Relaxed structures: Ge2Si

In Ge2Si, one Si atom in 16 (next to 2 Ge and 2 Si) was replaced by B or Al. All runs used one cell of 48 atoms, in which the atoms and the lattice relaxed.

B substituting for Si (next to 2 Ge and 2 Si) in Ge2Si (C2), 1 in 16, relaxed in r2SCAN:
{"group": "C2", "cell": {"a": 14.009, "b": 16.398, "c": 10.766, "beta": 130.12}, "sites": [["B", "2b", 0, 0.2056, 0.5], ["Ge", "4c", 0.0783, 0.8859, 0.4003], ["Ge", "4c", 0.0791, 0.3823, 0.4001], ["Ge", "4c", 0.0843, 0.2521, 0.9141], ["Ge", "4c", 0.0851, 0.7533, 0.9206], ["Ge", "4c", 0.1037, 0.2897, 0.7053], ["Ge", "4c", 0.1134, 0.8008, 0.7283], ["Ge", "4c", 0.1181, 0.9469, 0.2254], ["Ge", "4c", 0.1188, 0.4474, 0.2262], ["Ge", "4c", 0.1311, 0.1966, 0.2795], ["Ge", "4c", 0.1314, 0.6986, 0.2729], ["Ge", "4c", 0.136, 0.0504, 0.7743], ["Ge", "4c", 0.1375, 0.5507, 0.7715], ["Ge", "4c", 0.166, 0.0064, 0.5817], ["Ge", "4c", 0.1664, 0.503, 0.5799], ["Ge", "4c", 0.1694, 0.1339, 0.102], ["Ge", "4c", 0.1704, 0.6326, 0.0989], ["Si", "2a", 0, 0.0401, 0], ["Si", "2a", 0, 0.5405, 0], ["Si", "2b", 0, 0.7075, 0.5], ["Si", "4c", 0.06, 0.1272, 0.4109], ["Si", "4c", 0.0662, 0.6174, 0.3967], ["Si", "4c", 0.1824, 0.3666, 0.0994], ["Si", "4c", 0.1922, 0.8633, 0.1148], ["Si", "4c", 0.2482, 0.7922, 0.4995], ["Si", "4c", 0.2493, 0.4559, 0.9964]]}

B substituting for Si (next to 2 Ge and 2 Si) in Ge2Si (C2), 1 in 16, relaxed in PBEsol:
{"group": "C2", "cell": {"a": 13.775, "b": 16.33, "c": 10.657, "beta": 129.8}, "sites": [["B", "2b", 0, 0.205, 0.5], ["Ge", "4c", 0.0736, 0.8858, 0.404], ["Ge", "4c", 0.075, 0.3821, 0.4034], ["Ge", "4c", 0.0814, 0.2524, 0.91], ["Ge", "4c", 0.0823, 0.754, 0.9165], ["Ge", "4c", 0.1085, 0.2876, 0.7046], ["Ge", "4c", 0.1125, 0.9472, 0.2255], ["Ge", "4c", 0.1131, 0.4484, 0.2265], ["Ge", "4c", 0.1197, 0.7991, 0.7288], ["Ge", "4c", 0.129, 0.0484, 0.774], ["Ge", "4c", 0.131, 0.5494, 0.7706], ["Ge", "4c", 0.1371, 0.1965, 0.2806], ["Ge", "4c", 0.1378, 0.6999, 0.2724], ["Ge", "4c", 0.1685, 0.0073, 0.5859], ["Ge", "4c", 0.1691, 0.5037, 0.5837], ["Ge", "4c", 0.1736, 0.1335, 0.0989], ["Ge", "4c", 0.1748, 0.6321, 0.0946], ["Si", "2a", 0, 0.0415, 0], ["Si", "2a", 0, 0.5425, 0], ["Si", "2b", 0, 0.7056, 0.5], ["Si", "4c", 0.0653, 0.1286, 0.4145], ["Si", "4c", 0.0732, 0.6184, 0.399], ["Si", "4c", 0.1758, 0.3671, 0.0969], ["Si", "4c", 0.1882, 0.8629, 0.1153], ["Si", "4c", 0.2478, 0.7943, 0.4999], ["Si", "4c", 0.2492, 0.4539, 0.9958]]}

B substituting for Si (next to 2 Ge and 2 Si) in Ge2Si (C2), 1 in 16, relaxed in HSE06:
{"group": "C2", "cell": {"a": 13.924, "b": 16.366, "c": 10.72, "beta": 129.99}, "sites": [["B", "2b", 0, 0.2056, 0.5], ["Ge", "4c", 0.0768, 0.8857, 0.4019], ["Ge", "4c", 0.0774, 0.3822, 0.4013], ["Ge", "4c", 0.0838, 0.252, 0.9134], ["Ge", "4c", 0.0845, 0.7534, 0.9198], ["Ge", "4c", 0.1055, 0.2891, 0.7051], ["Ge", "4c", 0.1155, 0.8004, 0.7284], ["Ge", "4c", 0.1166, 0.9472, 0.226], ["Ge", "4c", 0.117, 0.4479, 0.2268], ["Ge", "4c", 0.1329, 0.1967, 0.2794], ["Ge", "4c", 0.1333, 0.6991, 0.2724], ["Ge", "4c", 0.1334, 0.0498, 0.7741], ["Ge", "4c", 0.1351, 0.5504, 0.7711], ["Ge", "4c", 0.1665, 0.0066, 0.5829], ["Ge", "4c", 0.1669, 0.5032, 0.5808], ["Ge", "4c", 0.1709, 0.1336, 0.1007], ["Ge", "4c", 0.1719, 0.6321, 0.0972], ["Si", "2a", 0, 0.0404, 0], ["Si", "2a", 0, 0.541, 0], ["Si", "2b", 0, 0.707, 0.5], ["Si", "4c", 0.0618, 0.1277, 0.412], ["Si", "4c", 0.0685, 0.6178, 0.3974], ["Si", "4c", 0.1804, 0.3669, 0.0989], ["Si", "4c", 0.1912, 0.8632, 0.1152], ["Si", "4c", 0.2482, 0.7929, 0.4996], ["Si", "4c", 0.2492, 0.4554, 0.9963]]}

Al substituting for Si (next to 2 Ge and 2 Si) in Ge2Si (C2), 1 in 16, relaxed in r2SCAN:
{"group": "C2", "cell": {"a": 13.994, "b": 16.536, "c": 10.855, "beta": 129.91}, "sites": [["Al", "2b", 0, 0.7924, 0.5], ["Ge", "4c", 0.0698, 0.8656, 0.8985], ["Ge", "4c", 0.0717, 0.3656, 0.901], ["Ge", "4c", 0.0833, 0.4985, 0.4177], ["Ge", "4c", 0.0853, 0.9978, 0.4193], ["Ge", "4c", 0.1062, 0.552, 0.2234], ["Ge", "4c", 0.1074, 0.0515, 0.2249], ["Ge", "4c", 0.1147, 0.1997, 0.7265], ["Ge", "4c", 0.1164, 0.6983, 0.7334], ["Ge", "4c", 0.1347, 0.9503, 0.7713], ["Ge", "4c", 0.1361, 0.4502, 0.7736], ["Ge", "4c", 0.1412, 0.3032, 0.2726], ["Ge", "4c", 0.1434, 0.8025, 0.2772], ["Ge", "4c", 0.1654, 0.2465, 0.0807], ["Ge", "4c", 0.1658, 0.7472, 0.0825], ["Ge", "4c", 0.1803, 0.6158, 0.604], ["Ge", "4c", 0.1814, 0.117, 0.5997], ["Si", "2a", 0, 0.4583, 0], ["Si", "2a", 0, 0.9585, 0], ["Si", "2b", 0, 0.2932, 0.5], ["Si", "4c", 0.0798, 0.1331, 0.8965], ["Si", "4c", 0.0845, 0.6315, 0.9033], ["Si", "4c", 0.1681, 0.3839, 0.6008], ["Si", "4c", 0.1741, 0.886, 0.6069], ["Si", "4c", 0.2479, 0.0425, 0.9979], ["Si", "4c", 0.2493, 0.7099, 0.5026]]}

Al substituting for Si (next to 2 Ge and 2 Si) in Ge2Si (C2), 1 in 16, relaxed in PBEsol:
{"group": "C2", "cell": {"a": 13.726, "b": 16.442, "c": 10.747, "beta": 129.43}, "sites": [["Al", "2b", 0, 0.7944, 0.5], ["Ge", "4c", 0.0776, 0.8659, 0.902], ["Ge", "4c", 0.0805, 0.3656, 0.9054], ["Ge", "4c", 0.0811, 0.4985, 0.4128], ["Ge", "4c", 0.0835, 0.9974, 0.4148], ["Ge", "4c", 0.109, 0.2012, 0.7269], ["Ge", "4c", 0.1093, 0.6999, 0.7345], ["Ge", "4c", 0.1126, 0.5509, 0.223], ["Ge", "4c", 0.114, 0.0508, 0.2249], ["Ge", "4c", 0.1341, 0.3019, 0.272], ["Ge", "4c", 0.1375, 0.8021, 0.2783], ["Ge", "4c", 0.1405, 0.9517, 0.7706], ["Ge", "4c", 0.1422, 0.4518, 0.7734], ["Ge", "4c", 0.1673, 0.7468, 0.0874], ["Ge", "4c", 0.1679, 0.2457, 0.0858], ["Ge", "4c", 0.1716, 0.6163, 0.6006], ["Ge", "4c", 0.1738, 0.1174, 0.5959], ["Si", "2a", 0, 0.4562, 0], ["Si", "2a", 0, 0.9571, 0], ["Si", "2b", 0, 0.2949, 0.5], ["Si", "4c", 0.0754, 0.1327, 0.899], ["Si", "4c", 0.0808, 0.6305, 0.9078], ["Si", "4c", 0.1721, 0.3838, 0.5976], ["Si", "4c", 0.1795, 0.8857, 0.6045], ["Si", "4c", 0.2474, 0.0441, 0.9975], ["Si", "4c", 0.2488, 0.7084, 0.5029]]}

Al substituting for Si (next to 2 Ge and 2 Si) in Ge2Si (C2), 1 in 16, relaxed in HSE06:
{"group": "C2", "cell": {"a": 13.9, "b": 16.501, "c": 10.809, "beta": 129.75}, "sites": [["Al", "2b", 0, 0.7931, 0.5], ["Ge", "4c", 0.0723, 0.8658, 0.8992], ["Ge", "4c", 0.0747, 0.3658, 0.9023], ["Ge", "4c", 0.0829, 0.4986, 0.4165], ["Ge", "4c", 0.0849, 0.9978, 0.4184], ["Ge", "4c", 0.1086, 0.5516, 0.2234], ["Ge", "4c", 0.1097, 0.0512, 0.2251], ["Ge", "4c", 0.1129, 0.2002, 0.7271], ["Ge", "4c", 0.1142, 0.6986, 0.7342], ["Ge", "4c", 0.1367, 0.9508, 0.7708], ["Ge", "4c", 0.1381, 0.4509, 0.7733], ["Ge", "4c", 0.1385, 0.3028, 0.272], ["Ge", "4c", 0.1411, 0.8022, 0.2773], ["Ge", "4c", 0.1659, 0.2463, 0.0818], ["Ge", "4c", 0.1661, 0.7471, 0.0835], ["Ge", "4c", 0.1777, 0.6161, 0.603], ["Ge", "4c", 0.1789, 0.1173, 0.5987], ["Si", "2a", 0, 0.4577, 0], ["Si", "2a", 0, 0.9581, 0], ["Si", "2b", 0, 0.2936, 0.5], ["Si", "4c", 0.0784, 0.1329, 0.8975], ["Si", "4c", 0.0832, 0.6309, 0.9051], ["Si", "4c", 0.1694, 0.3837, 0.5997], ["Si", "4c", 0.1759, 0.8857, 0.606], ["Si", "4c", 0.2477, 0.0429, 0.9977], ["Si", "4c", 0.2494, 0.7096, 0.5028]]}
